Ba2SrZrAl2O9 (P-3m1)

This crystal was modelled from Sr3ZrAl2O9 (P-3m1) by replacing 66.7% of the Sr by Ba in an ordered pattern.

How was it computed?
r2SCAN: meta-GGA DFT, gave the structure
HSE06: hybrid DFT, relaxed for itself
PBEsol: plane-wave DFT, relaxed for itself
MACE-MPA-0: machine-learned potential, relaxed for itself

Computing times, on virtual CPUs of a shared AMD EPYC server
Method | k-points | One run
r2SCAN | 7×7×5 | 69 s on 1 CPU
PBEsol | 7×7×5 | 35 s on 1 CPU
HSE06 | 7×7×5 | 51 s on 8 CPUs
MACE-MPA-0 | n/a | under 1 s on 1 CPU
One run is the wall time to compute the 15-atom cell from scratch, at fixed geometry with those k-points, plus any analysis of its bands, orbitals and charges, which differs between methods.

HSE06 tends to make a metal's bands too wide and its moments too large, so a GGA is often nearer to measurement. The density of states is a broadened average over interpolated bands, and can be 20% or more from the value at the Fermi level itself.

Where are the atoms?
The crystal is trigonal (P-3m1). Its primitive cell in POSCAR format:
Ba2SrZrAl2O9
1.0
5.6234 0 0
-2.8117 4.87 0
0 0 6.8922
O Al Sr Ba Zr
9 2 1 2 1
Direct
0.5 0 0
0 0.5 0
0.5 0.5 0
0.1722 0.8278 0.6817
0.8278 0.1722 0.3183
0.1722 0.3445 0.6817
0.8278 0.6555 0.3183
0.6555 0.8278 0.6817
0.3445 0.1722 0.3183
0.3333 0.6667 0.8403
0.6667 0.3333 0.1597
0 0 0
0.3333 0.6667 0.3252
0.6667 0.3333 0.6748
0 0 0.5

What is known of its stability?
At 0 K, r2SCAN finds no imaginary vibration at the zone centre.

What does the calculation predict?
Property | r2SCAN | HSE06 | PBEsol | MACE-MPA-0
Formation energy (eV/atom) | −3.032 | −2.753 | −2.877 | −2.908
Volume per atom (Å³) | 12.58 | 12.51 | 12.41 | 12.93
Bulk modulus (GPa) | n/a | n/a | 154 | 142
Density of states within 0.4 eV of E_F (states/eV per atom) | 0.67 | 0.48 | 0.68 | n/a
Shear modulus (GPa) | n/a | n/a | 81 | 68
Debye temperature from elasticity (K) | n/a | n/a | 533 | 496

It has no band gap in r2SCAN, and the states at the Fermi level are mainly O p. It has none in HSE06 either.